Relaxed structures: CoWP

Films of CoWP with (001) faces were cut to different thicknesses. Each has the bulk's composition, and bare surfaces. Indices refer to the conventional cell of the ordered crystal (Pnma). The in-plane lattice was held at the bulk's, and all atoms relaxed.

The (001) surface of CoWP (Pnma), 6.7 Å film, relaxed in PBE (GPAW):
12
Lattice="5.7903 0 0 0 3.7585 0 0 0 18.6502" pbc="T T F"
P 4.163 0.94 6.549
W 0.123 2.819 6.724
Co 2.114 0.94 7.318
Co 3.777 2.819 8.143
P 1.639 2.819 8.454
W 5.555 0.94 8.693
W 2.66 0.94 9.957
P 4.534 2.819 10.196
Co 0.882 2.819 10.507
Co 5.009 0.94 11.332
W 3.019 2.819 11.926
P 1.268 0.94 12.101

The (001) surface of CoWP (Pnma), 10.1 Å film, relaxed in PBE (GPAW):
18
Lattice="5.7903 0 0 0 3.7585 0 0 0 22.0237" pbc="T T F"
P 4.147 0.94 6.574
W 0.166 2.819 6.748
Co 2.06 0.94 7.248
Co 3.778 2.819 8.112
P 1.646 2.819 8.525
W 5.538 0.94 8.683
W 2.747 0.94 9.814
P 4.436 2.819 10.235
Co 0.823 2.819 10.559
Co 4.968 0.94 11.465
P 1.354 0.94 11.789
W 3.043 2.819 12.21
W 0.253 2.819 13.34
P 4.145 0.94 13.499
Co 2.013 0.94 13.912
Co 3.73 2.819 14.776
W 5.624 0.94 15.275
P 1.643 2.819 15.45

The (001) surface of CoWP (Pnma), 13.5 Å film, relaxed in PBE (GPAW):
24
Lattice="5.7903 0 0 0 3.7585 0 0 0 25.3973" pbc="T T F"
P 4.148 0.94 6.57
W 0.158 2.819 6.739
Co 2.066 0.94 7.261
Co 3.774 2.819 8.113
P 1.643 2.819 8.51
W 5.534 0.94 8.68
W 2.741 0.94 9.84
P 4.447 2.819 10.22
Co 0.823 2.819 10.544
Co 4.974 0.94 11.467
P 1.361 0.94 11.823
W 3.074 2.819 12.169
W 0.179 2.819 13.228
P 4.256 0.94 13.574
Co 2.079 0.94 13.93
Co 3.719 2.819 14.854
P 1.551 2.819 15.178
W 5.636 0.94 15.557
W 2.639 0.94 16.717
P 4.538 2.819 16.887
Co 0.878 2.819 17.284
Co 4.961 0.94 18.137
W 3.053 2.819 18.659
P 1.252 0.94 18.827
